Relaxed structures: SrCaCd4Sb4

Films of SrCaCd4Sb4 with (010) faces were cut to different thicknesses. Each has the bulk's composition, and bare surfaces. Indices refer to the conventional cell of the ordered crystal (C2/m). On the hexagonal axes of the simpler crystal in which Sr and Ca aren't told apart, (010) is of the type {11-20}. The in-plane lattice was held at the bulk's, and all atoms relaxed.

SrCaCd4Sb4 (C2/m), relaxed in PBEsol:
{"group": "C2/m", "cell": {"a": 17.237, "b": 4.674, "c": 8.08, "beta": 117.94}, "sites": [["Ca", "2d", 0, 0.5, 0.5], ["Cd", "4i", 0.1833, 0.5, 0.0178], ["Cd", "4i", 0.1859, 0, 0.5175], ["Sb", "4i", 0.1208, 0.5, 0.2923], ["Sb", "4i", 0.1217, 0, 0.7838], ["Sr", "2a", 0, 0, 0]]}

The (010) surface of SrCaCd4Sb4 (C2/m), 4.7 Å film, relaxed in PBEsol:
20
Lattice="15.2294 0 0 -0.0019 8.0793 0 0 0 15.3389" pbc="T T F"
Sb 5.595 1.403 6.123
Sb 9.633 6.677 6.123
Sb 13.413 1.444 6.351
Sb 1.815 6.636 6.351
Sr 7.614 4.04 6.682
Cd 10.544 1.186 6.827
Cd 4.684 6.893 6.827
Cd 2.798 1.164 6.946
Cd 12.429 6.915 6.946
Ca -0.001 4.04 7.264
Ca 7.615 0 8.074
Cd 4.816 2.875 8.392
Cd 10.412 5.204 8.392
Cd 12.299 2.853 8.512
Cd 2.928 5.226 8.512
Sr 0 0 8.657
Sb 9.43 2.596 8.988
Sb 5.797 5.483 8.988
Sb 2.019 2.637 9.216
Sb 13.209 5.442 9.216

The (010) surface of SrCaCd4Sb4 (C2/m), 7.0 Å film, relaxed in PBEsol:
30
Lattice="15.2294 0 0 -0.0019 8.0793 0 0 0 17.6778" pbc="T T F"
Sb 5.718 1.289 6.287
Sb 13.322 1.46 6.26
Sb 1.905 6.62 6.26
Sb 9.509 6.79 6.287
Sr 7.614 4.04 6.506
Cd 2.929 1.14 6.78
Cd 10.553 1.277 6.797
Ca -0.001 4.04 6.797
Cd 4.674 6.802 6.797
Cd 12.298 6.94 6.78
Sr 0 0 8.839
Ca 7.615 0 8.839
Cd 5.126 2.425 8.839
Cd 12.634 2.491 8.839
Sb 1.92 2.792 8.839
Sb 9.419 2.839 8.839
Sb 5.809 5.24 8.839
Sb 13.308 5.287 8.839
Cd 2.594 5.588 8.839
Cd 10.102 5.655 8.839
Cd 2.929 1.14 10.898
Cd 10.553 1.277 10.881
Ca -0.001 4.04 10.881
Cd 4.674 6.802 10.881
Cd 12.298 6.94 10.898
Sr 7.614 4.04 11.171
Sb 5.718 1.289 11.39
Sb 13.322 1.46 11.418
Sb 1.905 6.62 11.418
Sb 9.509 6.79 11.39

The (010) surface of SrCaCd4Sb4 (C2/m), 9.4 Å film, relaxed in PBEsol:
40
Lattice="15.2294 0 0 -0.0019 8.0793 0 0 0 20.0167" pbc="T T F"
Sb 5.657 1.388 6.274
Sb 13.269 1.486 6.259
Sb 1.958 6.593 6.259
Sb 9.571 6.691 6.274
Sr 7.614 4.04 6.622
Cd 2.875 1.147 6.846
Cd 10.503 1.21 6.805
Cd 4.725 6.87 6.805
Cd 12.353 6.932 6.846
Ca -0.001 4.04 6.901
Sr 0 0 8.608
Ca 7.615 0 8.568
Cd 4.891 2.665 8.717
Cd 10.336 5.414 8.717
Cd 12.44 2.629 8.751
Cd 2.787 5.45 8.751
Sb 9.408 2.706 8.903
Sb 1.864 2.757 8.941
Sb 13.364 5.323 8.941
Sb 5.82 5.373 8.903
Sb 5.75 1.283 11.075
Sb 13.436 1.333 11.114
Sb 1.792 6.746 11.114
Sb 9.477 6.796 11.075
Cd 2.723 1.375 11.299
Cd 10.403 1.41 11.265
Cd 4.825 6.669 11.265
Cd 12.505 6.705 11.299
Ca -0.001 4.04 11.449
Sr 7.614 4.04 11.409
Ca 7.615 0 13.116
Cd 12.341 2.83 13.212
Cd 4.739 2.892 13.17
Cd 2.887 5.249 13.212
Cd 10.489 5.187 13.17
Sr 0 0 13.395
Sb 1.957 2.651 13.743
Sb 13.271 5.428 13.743
Sb 9.574 2.553 13.758
Sb 5.654 5.526 13.758
